Relaxed structures from a DFT study of Se on N's site in Si3N4 (P63/m)

They can include metastable forms and reference structures, such as a clean host or a free molecule. Learned potentials proposed many of the starting structures, and made any amorphous part.

A periodic cell (N47SeSi36, charge -5), relaxed in r2SCAN:
84
Lattice="3.8028 -6.5866 5.8122 -7.6055 0 5.8122 -3.8028 -6.5866 -5.8122" pbc="T T T"
Se -3.591 -6.406 -5.12
N -2.79 -8.713 -2.192
N -6.159 -6.374 -2.21
N -2.448 -4.68 -2.139
N -1.194 -10.824 -0.753
N -8.754 -6.778 -0.803
Si -6.258 -5.393 -0.753
Si -1.604 -5.102 -0.75
Si -3.577 -9.248 -0.734
N -5.181 -8.537 -0.73
N -1.383 -6.817 -0.703
N -4.815 -4.393 -0.736
N -1.384 -2.04 -0.733
Si 0.203 -10.586 0.738
N -7.619 -8.744 0.724
N -2.813 -8.711 0.726
Si -6.045 -8.073 0.724
Si -1.349 -7.775 0.732
Si -9.079 -7.59 0.726
N -6.164 -6.343 0.717
N -2.42 -4.649 0.741
Si -4.001 -3.924 0.703
N -3.769 -2.202 0.709
Si -2.173 -1.475 0.72
N 0.041 -8.722 0.757
Si -9.318 -5.002 1.926
Si -2.429 -11.956 2.171
Si -5.432 -11.673 2.193
N -3.856 -10.961 2.157
N -1.169 -10.829 2.21
Si -3.589 -9.263 2.176
N -5.175 -8.526 2.174
N -1.405 -6.795 2.183
Si -6.285 -5.398 2.175
Si 1.421 -5.409 2.208
Si -1.584 -5.081 2.183
N -4.819 -4.407 2.166
N 0.003 -4.409 2.222
N -7.595 -4.319 2.228
Si 0.242 -2.688 2.171
Si -7.366 -2.646 2.194
N -1.389 -2.046 2.175
N -8.782 -6.78 2.261
N -6.249 -11.284 3.604
Si -0.185 -10.522 3.564
N 0.021 -8.773 3.642
N -2.798 -8.7 3.622
Si -5.996 -8.089 3.642
Si 1.606 -8.104 3.639
Si -8.923 -7.74 3.632
Si -1.362 -7.748 3.624
N -6.152 -6.359 3.636
N -2.446 -4.65 3.627
Si -4.013 -3.917 3.615
N -3.774 -2.219 3.581
Si -2.2 -1.51 3.618
Si -5.129 -1.132 3.641
Si -7.774 -10.522 3.737
N -7.555 -8.798 3.676
N 1.404 -6.376 3.655
N -6.555 -2.15 3.657
N -3.782 -10.911 5.026
Si -3.573 -9.239 5.084
N -5.12 -8.457 5.095
N -1.413 -6.792 5.073
Si -6.21 -5.416 5.086
Si 1.365 -5.372 5.097
Si -1.623 -5.068 5.093
N -7.612 -4.417 5.086
N -4.809 -4.399 5.075
N -0.061 -4.365 5.076
Si -7.366 -2.703 5.096
Si -5.501 -11.592 5.333
N -2.755 -8.732 6.54
Si -6.003 -8.076 6.548
Si -1.334 -7.739 6.53
N 1.199 -6.361 6.536
N -2.469 -4.633 6.528
N -6.451 -2.422 6.54
N -6.154 -6.335 6.551
Si -4.04 -3.85 6.562
N -5.117 -8.456 8.002
N -1.392 -6.809 7.97
N -4.802 -4.393 8.024

A periodic cell (N47SeSi36, charge -4, atomic moments summing to 0.5 μB), relaxed in r2SCAN:
84
Lattice="3.8028 -6.5866 5.8122 -7.6055 0 5.8122 -3.8028 -6.5866 -5.8122" pbc="T T T"
Se -3.581 -6.38 -5.133
N -2.784 -8.71 -2.199
N -6.144 -6.381 -2.209
N -2.453 -4.666 -2.172
N -8.732 -6.815 -0.805
Si -6.216 -5.408 -0.752
Si -1.609 -5.089 -0.768
N -1.142 -10.828 -0.711
Si -3.578 -9.231 -0.738
N -5.182 -8.541 -0.732
N -1.389 -6.805 -0.719
N -4.802 -4.388 -0.726
N -1.379 -2.026 -0.728
N -7.611 -8.759 0.727
N -2.813 -8.707 0.725
N 0.022 -8.736 0.748
Si -6.037 -8.081 0.724
Si -1.359 -7.757 0.722
Si -9.049 -7.635 0.722
N -6.16 -6.352 0.715
N -2.419 -4.639 0.733
Si -4 -3.915 0.719
N -3.776 -2.193 0.717
Si -2.179 -1.478 0.723
Si 0.034 -10.573 0.828
Si -9.36 -4.972 1.878
Si -2.445 -11.965 2.181
Si -5.431 -11.662 2.221
N -3.855 -10.956 2.172
N -1.181 -10.821 2.228
Si -3.59 -9.253 2.177
N -5.178 -8.534 2.177
N -8.785 -6.759 2.223
N -1.399 -6.79 2.178
Si -6.301 -5.403 2.17
Si 1.416 -5.418 2.205
Si -1.582 -5.074 2.179
N -4.832 -4.409 2.172
N 0.008 -4.408 2.216
N -7.623 -4.321 2.185
Si 0.242 -2.69 2.168
Si -7.376 -2.646 2.187
N -1.383 -2.041 2.17
Si -0.189 -10.501 3.594
N 0.019 -8.76 3.646
N -2.798 -8.695 3.625
Si -6 -8.092 3.64
Si 1.608 -8.094 3.645
Si -8.93 -7.717 3.61
Si -1.366 -7.734 3.626
N -6.161 -6.362 3.636
N -2.436 -4.646 3.632
Si -4.012 -3.93 3.618
N -3.77 -2.23 3.578
Si -2.196 -1.52 3.614
Si -5.126 -1.157 3.629
N -6.242 -11.261 3.667
Si -7.79 -10.506 3.72
N -7.567 -8.788 3.66
N 1.42 -6.363 3.665
N -6.558 -2.157 3.651
N -3.741 -10.931 5.003
Si -3.57 -9.247 5.081
N -5.143 -8.506 5.099
N -1.407 -6.781 5.078
Si -6.215 -5.422 5.087
Si 1.375 -5.367 5.108
Si -1.608 -5.058 5.101
N -7.613 -4.414 5.073
N -4.806 -4.411 5.083
N -0.037 -4.353 5.077
Si -7.369 -2.704 5.091
Si -5.39 -11.673 5.284
N -2.762 -8.728 6.537
Si -1.344 -7.73 6.533
N 1.212 -6.355 6.542
N -2.456 -4.628 6.548
N -6.454 -2.411 6.536
Si -6.013 -8.09 6.551
N -6.166 -6.349 6.551
Si -4.032 -3.865 6.561
N -5.13 -8.463 8.005
N -1.399 -6.8 7.983
N -4.797 -4.404 8.029

A periodic cell (N47SeSi36, charge +3), relaxed in r2SCAN:
84
Lattice="3.8028 -6.5866 5.8122 -7.6055 0 5.8122 -3.8028 -6.5866 -5.8122" pbc="T T T"
N -2.801 -8.772 -2.156
N -6.243 -6.416 -2.165
N -2.386 -4.538 -2.22
Si -1.433 -7.734 -2.115
N -4.802 -4.403 -0.772
N -1.388 -1.958 -0.773
N -1.023 -11.179 -0.738
Si -3.676 -9.287 -0.748
N -5.233 -8.583 -0.733
N -8.961 -6.827 -0.731
N -1.561 -6.694 -0.736
Si -6.198 -5.463 -0.734
Si -1.591 -4.954 -0.738
N -3.801 -2.194 0.6
Si -0.215 -11.085 0.729
N -2.962 -8.718 0.731
Si -6.022 -8.111 0.739
Si -8.975 -7.745 0.741
Si -1.881 -7.441 0.731
N -6.141 -6.389 0.727
N -2.424 -4.546 0.717
Si -4.025 -3.898 0.701
Si -2.213 -1.536 0.7
N -7.604 -8.781 0.801
Se 0.002 -8.782 0.858
Si -2.518 -12.097 2.193
Si -5.426 -11.679 2.172
N -1.023 -11.208 2.192
N -3.836 -11.001 2.174
Si -3.669 -9.302 2.205
N -5.244 -8.585 2.234
N -8.955 -6.835 2.236
N -1.584 -6.678 2.194
Si -6.183 -5.446 2.171
Si 1.385 -5.341 2.205
Si -9.119 -5.112 2.207
Si -1.61 -4.939 2.194
N -7.565 -4.407 2.174
N -4.809 -4.402 2.162
N -0.001 -4.345 2.175
Si -7.274 -2.717 2.193
Si 0.205 -2.63 2.173
N -1.387 -1.963 2.161
N 0.002 -8.782 3.215
Si -0.209 -10.577 3.57
N -2.736 -8.832 3.59
Si 1.663 -8.065 3.569
Si -1.448 -7.7 3.571
N 1.324 -6.384 3.59
N -2.433 -4.556 3.649
Si -4.018 -3.884 3.621
N -6.53 -2.197 3.649
N -3.803 -2.195 3.571
Si -2.231 -1.538 3.621
Si -5.156 -1.161 3.622
N -6.208 -11.21 3.656
Si -7.791 -10.546 3.696
Si -5.981 -8.061 3.695
N -6.197 -6.358 3.654
N -7.604 -8.781 4.023
N -1.409 -6.808 5.04
Si -5.325 -11.712 5.063
N -3.768 -10.998 5.089
Si -3.492 -9.313 5.072
N -5.014 -8.47 5.072
Si 1.287 -5.488 5.072
Si -6.205 -5.343 5.063
Si -1.63 -5.07 5.08
N -0.034 -4.406 5.089
N -7.6 -4.349 5.089
N -4.815 -4.348 5.08
Si -7.378 -2.635 5.08
N -6.174 -11.38 6.544
N -2.724 -8.796 6.527
Si -5.501 -7.818 6.539
Si -1.362 -7.734 6.513
N 1.352 -6.412 6.527
N -6.07 -6.245 6.542
N -2.462 -4.657 6.54
N -6.604 -2.123 6.541
Si -4.012 -3.9 6.552
N -4.991 -8.456 8.003
N -1.405 -6.804 7.974
N -4.81 -4.337 8.047

A periodic cell (N95SeSi72, charge +1), relaxed in r2SCAN:
168
Lattice="0 13.1731 0 11.4083 6.5866 0 -3.8028 6.5866 -11.6244" pbc="T T T"
N -2.386 8.409 -10.896
N 1.058 10.966 -10.897
N 3.803 10.979 -10.897
Si 5.392 11.643 -10.898
Si -1.811 11.869 -10.896
Si 2.433 12.022 -10.898
N 5.165 13.361 -10.897
N -2.285 13.491 -10.897
N 1.354 15.127 -10.895
Si 7.38 15.394 -10.896
Si -0.214 15.859 -10.893
N -2.788 17.612 -10.895
N 0 17.565 -10.894
N 4.672 17.624 -10.897
Se 7.61 17.56 -10.896
Si 1.585 18.232 -10.893
Si -1.37 18.604 -10.893
Si 5.839 18.846 -10.896
N 1.435 19.956 -10.895
N 5.185 21.781 -10.897
Si 3.584 22.444 -10.898
N -1.375 6.358 -9.424
Si -1.545 8.068 -9.419
N 0.025 8.768 -9.443
N 2.797 8.755 -9.441
Si 0.292 10.468 -9.42
N 6.231 11.219 -9.441
N -1.232 11.29 -9.405
N 2.38 12.961 -9.441
Si 5.116 14.275 -9.42
Si -2.411 14.389 -9.42
Si 2.182 14.681 -9.439
N 6.591 15.182 -9.404
N -1.015 15.391 -9.423
N 3.778 15.356 -9.444
Si 3.957 17.066 -9.42
N 2.391 17.773 -9.424
N 6.05 19.636 -9.405
Si 1.408 20.897 -9.439
Si 6 21.367 -9.42
N 7.606 21.985 -9.443
Si 7.819 23.704 -9.439
Si -1.376 5.423 -7.969
N -2.405 8.572 -8.002
Si 3.583 9.273 -7.979
N 1.071 10.959 -7.965
N 3.803 10.979 -7.992
N 8.622 11.008 -7.982
Si 5.391 11.641 -7.978
Si -2.197 11.671 -7.99
Si 2.435 12.022 -7.978
N -2.417 13.392 -8.002
N 5.152 13.354 -7.965
N 1.368 15.138 -7.981
Si 7.402 15.829 -7.989
Si -0.205 15.857 -7.969
N 0 17.565 -7.953
N 4.823 17.559 -8.003
N 7.606 17.565 -7.991
Si 1.582 18.241 -7.969
Si 6.204 18.609 -7.99
N 1.419 19.964 -7.981
N 5.185 21.797 -7.965
N -1.41 6.385 -6.528
Si 1.384 7.741 -6.53
Si -1.587 8.108 -6.536
N 0.003 8.781 -6.535
N 2.786 8.755 -6.532
Si 0.222 10.495 -6.528
Si 7.817 10.502 -6.53
N -1.363 11.212 -6.545
N 6.237 11.21 -6.532
N 2.385 12.971 -6.532
Si 5.175 14.322 -6.529
Si 2.208 14.693 -6.529
N -1.021 15.347 -6.527
N 6.588 15.336 -6.544
N 3.8 15.369 -6.535
Si 4.012 17.081 -6.536
N 2.431 17.789 -6.528
N 6.184 19.561 -6.545
Si 8.983 20.919 -6.536
Si 6.012 21.292 -6.529
N 7.606 21.959 -6.535
N 0 4.392 -5.065
Si 1.594 5.066 -5.076
Si -1.38 5.435 -5.076
N 1.405 6.789 -5.079
N 5.176 8.561 -5.079
Si 3.591 9.262 -5.084
N 1.023 10.998 -5.079
N 3.803 10.979 -5.09
N 8.63 10.997 -5.079
Si 5.395 11.653 -5.084
Si 2.422 12.02 -5.083
N 5.21 13.377 -5.079
N 1.374 15.15 -5.078
N 8.981 15.152 -5.094
Si -0.213 15.848 -5.075
Si 7.394 15.848 -5.091
N 4.827 17.581 -5.094
N 7.606 17.566 -5.094
Si 9.199 18.241 -5.091
Si 6.224 18.607 -5.092
N 9.008 19.964 -5.094
N -1.015 2.16 -3.622
N 2.441 4.628 -3.622
N 6.19 6.383 -3.64
Si 1.377 7.747 -3.635
Si 6.012 8.105 -3.634
N -0.001 8.786 -3.634
N 2.781 8.761 -3.634
N 7.604 8.781 -3.634
Si 0.21 10.502 -3.634
Si 7.815 10.494 -3.635
N 6.235 11.202 -3.634
N 2.393 12.973 -3.634
N 9.984 12.974 -3.622
Si 5.187 14.328 -3.634
Si 2.217 14.696 -3.634
Si 9.814 14.705 -3.641
N 6.59 15.344 -3.64
N 3.807 15.369 -3.634
Si 4.024 17.082 -3.642
N 10.037 17.795 -3.64
Si 8.978 20.908 -3.642
Si -0.202 2.656 -2.177
N 0 4.392 -2.173
Si 1.605 5.084 -2.177
Si 6.238 5.435 -2.193
N 1.389 6.806 -2.167
N 5.17 8.549 -2.183
Si 3.597 9.271 -2.194
N 1.015 11.01 -2.183
N 3.803 10.979 -2.208
N 8.623 10.974 -2.167
Si 5.386 11.654 -2.194
Si 2.426 12.011 -2.193
Si 10.007 12.022 -2.177
N 5.224 13.377 -2.183
N 1.397 15.156 -2.167
N 8.987 15.208 -2.206
Si 7.386 15.86 -2.192
N 4.873 17.548 -2.206
N 7.606 17.565 -2.18
Si 9.193 18.228 -2.192
N 8.957 19.94 -2.206
Si 4.095 3.882 -0.75
N 2.572 4.705 -0.763
N 10.395 8.594 -0.763
N 9.851 13.049 -0.763
Si 9.803 14.78 -0.75
N 6.183 6.375 -0.73
Si 8.919 7.688 -0.75
Si 1.392 7.804 -0.749
Si 5.985 8.095 -0.727
N 0 8.812 -0.726
N 2.789 8.806 -0.739
N 7.581 8.768 -0.726
Si 0.214 10.531 -0.727
Si 7.758 10.478 -0.749
N 6.192 11.186 -0.739
N 2.428 12.944 -0.738
Si 5.21 14.31 -0.727
Si 2.259 14.654 -0.748
N 6.6 15.342 -0.73
N 3.828 15.355 -0.725
N 10.034 17.805 -0.73

A periodic cell (N95SeSi72, charge -1), relaxed in r2SCAN:
168
Lattice="0 13.1731 0 11.4083 6.5866 0 -3.8028 6.5866 -11.6244" pbc="T T T"
N -2.391 8.45 -10.896
N 1.039 10.964 -10.902
N 3.794 10.973 -10.899
Si 5.39 11.626 -10.898
Si -1.981 11.77 -10.9
Si 2.419 12.005 -10.903
N 5.173 13.345 -10.898
N -2.234 13.472 -10.901
N 1.354 15.12 -10.899
Si 7.4 15.604 -10.897
Si -0.209 15.865 -10.898
N 4.693 17.519 -10.898
N -2.781 17.608 -10.896
N 0.007 17.571 -10.896
Se 7.37 17.764 -10.898
Si 1.606 18.244 -10.895
Si -1.365 18.611 -10.893
Si 4.757 19.352 -10.898
N 1.346 19.96 -10.896
N 5.266 21.913 -10.898
Si 3.609 22.422 -10.899
N -1.395 6.364 -9.42
Si -1.563 8.083 -9.428
N 0.019 8.771 -9.434
N 2.795 8.763 -9.442
Si 0.258 10.476 -9.429
N 6.242 11.225 -9.436
N -1.278 11.254 -9.414
N 2.359 12.948 -9.447
Si 5.151 14.273 -9.431
Si -2.394 14.366 -9.439
Si 2.181 14.667 -9.443
N 6.604 15.201 -9.416
N 3.776 15.312 -9.431
N -1.009 15.397 -9.428
Si 3.965 17.02 -9.448
N 2.381 17.741 -9.421
N 5.918 19.665 -9.422
Si 1.402 20.901 -9.447
Si 6.02 21.359 -9.416
N 7.631 21.976 -9.435
Si 7.825 23.694 -9.439
Si 6.161 18.633 -8.076
Si -1.383 5.429 -7.965
N -2.417 8.573 -7.995
Si 3.59 9.281 -7.987
N 1.051 10.967 -7.971
N 3.796 10.991 -7.992
N 8.621 11.006 -7.976
Si 5.393 11.64 -7.979
Si -2.223 11.658 -8.003
Si 2.421 12.02 -7.985
N -2.401 13.388 -8.005
N 5.17 13.353 -7.967
N 1.362 15.132 -7.985
Si 7.386 15.848 -7.997
Si -0.209 15.862 -7.974
N 4.808 17.531 -8.014
N -0.005 17.571 -7.953
N 7.581 17.577 -7.975
Si 1.583 18.237 -7.979
N 1.419 19.962 -7.987
N 5.205 21.86 -7.958
Si 4.01 17.078 -6.55
N 6.158 19.557 -6.57
N -1.418 6.385 -6.517
Si 1.382 7.741 -6.538
Si -1.595 8.11 -6.536
N -0.001 8.78 -6.536
N 2.785 8.759 -6.539
Si 0.208 10.496 -6.536
Si 7.815 10.498 -6.525
N -1.376 11.207 -6.549
N 6.238 11.213 -6.527
N 2.378 12.97 -6.535
Si 5.176 14.322 -6.534
Si 2.204 14.693 -6.534
N -1.025 15.349 -6.532
N 6.586 15.335 -6.54
N 3.795 15.362 -6.531
N 2.425 17.785 -6.531
Si 8.98 20.915 -6.543
Si 6.005 21.287 -6.542
N 7.604 21.955 -6.532
N -0.007 4.396 -5.074
Si 1.587 5.064 -5.08
Si -1.391 5.44 -5.052
N 1.406 6.79 -5.084
N 5.173 8.561 -5.083
Si 3.591 9.263 -5.089
N 1.017 10.997 -5.086
N 3.799 10.981 -5.093
N 8.625 10.991 -5.072
Si 5.395 11.655 -5.082
Si 2.416 12.02 -5.087
N 5.207 13.378 -5.077
N 1.367 15.151 -5.084
N 8.98 15.154 -5.091
Si 7.392 15.85 -5.091
Si -0.221 15.852 -5.077
N 4.818 17.578 -5.099
N 7.598 17.567 -5.09
Si 9.192 18.24 -5.097
Si 6.213 18.608 -5.119
N 9.006 19.963 -5.096
N 6.18 6.378 -3.654
N -1.022 2.161 -3.628
N 2.427 4.621 -3.627
Si 1.377 7.742 -3.633
Si 6.008 8.1 -3.639
N -0.001 8.782 -3.642
N 2.779 8.764 -3.639
N 7.598 8.774 -3.64
Si 0.206 10.498 -3.637
Si 7.815 10.489 -3.621
N 6.231 11.2 -3.634
N 2.385 12.975 -3.638
N 9.962 12.973 -3.6
Si 5.185 14.33 -3.629
Si 2.206 14.701 -3.634
Si 9.808 14.703 -3.631
N 6.588 15.345 -3.637
N 3.8 15.367 -3.637
Si 4.012 17.084 -3.645
N 10.038 17.799 -3.648
Si 8.977 20.906 -3.639
Si -0.22 2.676 -2.172
N -0.025 4.404 -2.195
Si 1.579 5.071 -2.172
Si 6.224 5.433 -2.201
N 1.404 6.802 -2.171
N 5.165 8.543 -2.189
Si 3.597 9.274 -2.196
N 8.612 10.945 -2.157
N 1.014 11.008 -2.189
N 3.799 10.984 -2.214
Si 5.388 11.652 -2.187
Si 2.42 12.016 -2.193
N 5.222 13.377 -2.18
N 1.385 15.162 -2.174
N 9.009 15.276 -2.214
Si 7.393 15.867 -2.19
N 4.854 17.555 -2.209
N 7.598 17.576 -2.183
Si 9.194 18.225 -2.194
N 8.973 19.938 -2.205
Si 9.964 12.047 -2.095
Si 4.061 3.891 -0.75
N 2.525 4.668 -0.762
N 10.406 8.614 -0.754
Si 9.822 14.774 -0.756
N 6.162 6.36 -0.735
Si 8.953 7.686 -0.741
Si 1.41 7.781 -0.737
Si 5.984 8.079 -0.731
N 7.579 8.724 -0.74
N 0.025 8.803 -0.738
N 2.794 8.812 -0.744
Si 7.768 10.433 -0.723
Si 0.219 10.521 -0.727
N 6.184 11.155 -0.745
N 2.408 12.952 -0.741
N 9.72 13.08 -0.749
Si 5.205 14.315 -0.721
Si 2.24 14.671 -0.74
N 3.822 15.358 -0.739
N 6.598 15.351 -0.732
N 10.044 17.811 -0.736

A periodic cell (N95SeSi72, atomic moments summing to 0.5 μB), relaxed in r2SCAN:
168
Lattice="0 13.1731 0 11.4083 6.5866 0 -3.8028 6.5866 -11.6244" pbc="T T T"
N -2.385 8.442 -10.898
N 1.053 10.959 -10.901
N 3.804 10.977 -10.899
Si 5.396 11.639 -10.899
Si -1.947 11.79 -10.899
Si 2.425 12.011 -10.902
N 5.176 13.353 -10.899
N -2.245 13.479 -10.899
N 1.359 15.126 -10.898
Si 7.403 15.569 -10.899
Si -0.208 15.862 -10.895
N -2.783 17.613 -10.896
N 0.003 17.57 -10.895
N 4.674 17.554 -10.898
Se 7.429 17.719 -10.899
Si 1.594 18.231 -10.894
Si -1.367 18.611 -10.894
Si 5.114 19.243 -10.898
N 1.417 19.955 -10.896
N 5.222 21.826 -10.9
Si 3.594 22.44 -10.899
N -1.382 6.365 -9.424
Si -1.553 8.082 -9.429
N 0.029 8.768 -9.441
Si 0.27 10.474 -9.428
N 6.238 11.215 -9.441
N -1.262 11.262 -9.414
N 2.369 12.951 -9.446
Si 5.149 14.276 -9.43
Si -2.392 14.372 -9.435
Si 2.184 14.669 -9.442
N 6.605 15.2 -9.416
N 3.78 15.325 -9.439
N -1.008 15.397 -9.425
Si 3.957 17.03 -9.43
N 2.39 17.762 -9.421
N 5.955 19.667 -9.404
Si 1.409 20.898 -9.442
Si 6.019 21.383 -9.404
N 2.809 21.923 -9.442
N 7.628 21.982 -9.439
Si 7.829 23.701 -9.439
Si -1.375 5.431 -7.967
N -2.411 8.571 -8.001
Si 3.589 9.282 -7.98
N 1.06 10.963 -7.971
N 3.8 10.989 -7.994
N 8.625 11.011 -7.979
Si 5.395 11.641 -7.98
Si -2.211 11.661 -8.002
Si 2.426 12.022 -7.983
N -2.409 13.389 -8.007
N 5.173 13.354 -7.97
N 1.368 15.136 -7.986
Si 7.395 15.841 -7.998
Si -0.204 15.861 -7.971
N 4.816 17.54 -8.011
N 0 17.57 -7.955
N 7.593 17.573 -7.976
Si 1.586 18.24 -7.971
Si 6.182 18.616 -8.039
N 1.423 19.964 -7.982
N 5.203 21.849 -7.953
N -1.368 11.21 -6.55
N 6.17 19.56 -6.564
N -1.41 6.386 -6.521
Si 1.385 7.742 -6.532
Si -1.588 8.11 -6.541
N 0.003 8.781 -6.536
N 2.789 8.758 -6.535
Si 0.215 10.496 -6.535
Si 7.821 10.502 -6.528
N 6.242 11.213 -6.531
N 2.384 12.971 -6.535
Si 5.18 14.323 -6.535
Si 2.208 14.693 -6.534
N -1.02 15.349 -6.53
N 6.591 15.337 -6.544
N 3.8 15.364 -6.535
Si 4.013 17.078 -6.544
N 2.431 17.787 -6.527
Si 8.985 20.916 -6.543
Si 6.013 21.291 -6.531
N 7.609 21.959 -6.534
N -0.001 4.396 -5.071
Si 1.594 5.066 -5.075
Si -1.383 5.439 -5.062
N 1.408 6.791 -5.08
N 5.178 8.563 -5.079
Si 3.594 9.263 -5.086
N 1.023 10.999 -5.085
N 3.804 10.981 -5.093
N 8.63 10.995 -5.075
Si 5.398 11.655 -5.085
Si 2.422 12.021 -5.086
N 5.212 13.379 -5.081
N 1.374 15.152 -5.083
N 8.984 15.154 -5.097
Si -0.214 15.851 -5.076
Si 7.397 15.85 -5.095
N 4.826 17.579 -5.098
N 7.604 17.568 -5.093
Si 9.198 18.242 -5.098
Si 6.221 18.61 -5.109
N 9.009 19.964 -5.097
N -1.015 2.161 -3.626
N 2.436 4.626 -3.623
N 6.187 6.38 -3.649
Si 1.38 7.745 -3.632
Si 6.013 8.103 -3.635
N 0.003 8.786 -3.639
N 2.783 8.764 -3.636
N 7.603 8.776 -3.637
Si 0.211 10.503 -3.638
Si 7.818 10.49 -3.628
N 6.236 11.201 -3.636
N 2.393 12.976 -3.638
N 9.971 12.975 -3.607
Si 5.189 14.33 -3.634
Si 2.214 14.701 -3.635
Si 9.815 14.706 -3.642
N 6.592 15.346 -3.642
N 3.806 15.369 -3.638
Si 4.019 17.084 -3.645
N 10.04 17.8 -3.647
Si 8.982 20.908 -3.642
Si -0.209 2.669 -2.173
N -0.012 4.4 -2.193
Si 1.592 5.075 -2.171
Si 6.229 5.435 -2.198
N 1.397 6.804 -2.168
N 5.171 8.548 -2.184
Si 3.6 9.274 -2.195
N 1.018 11.013 -2.188
N 3.804 10.984 -2.211
N 8.618 10.956 -2.161
Si 5.39 11.654 -2.194
Si 2.427 12.017 -2.194
N 5.227 13.378 -2.184
N 1.393 15.16 -2.173
N 9.006 15.264 -2.22
Si 7.391 15.868 -2.196
N 4.863 17.552 -2.207
N 7.603 17.574 -2.182
Si 9.196 18.228 -2.196
N 8.975 19.941 -2.206
Si 9.986 12.03 -2.132
N 2.541 4.676 -0.759
N 10.407 8.613 -0.756
N 9.757 13.081 -0.768
Si 9.823 14.797 -0.77
Si 4.073 3.887 -0.75
N 6.172 6.365 -0.733
Si 8.952 7.689 -0.745
Si 1.411 7.787 -0.738
Si 5.987 8.082 -0.729
N 7.583 8.738 -0.733
N 0.022 8.81 -0.733
N 2.796 8.812 -0.741
Si 7.759 10.443 -0.741
Si 0.223 10.529 -0.73
N 6.192 11.175 -0.743
N 2.422 12.952 -0.74
Si 5.211 14.313 -0.726
Si 2.249 14.669 -0.743
N 6.612 15.336 -0.733
N 3.83 15.354 -0.733
N 10.04 17.801 -0.734
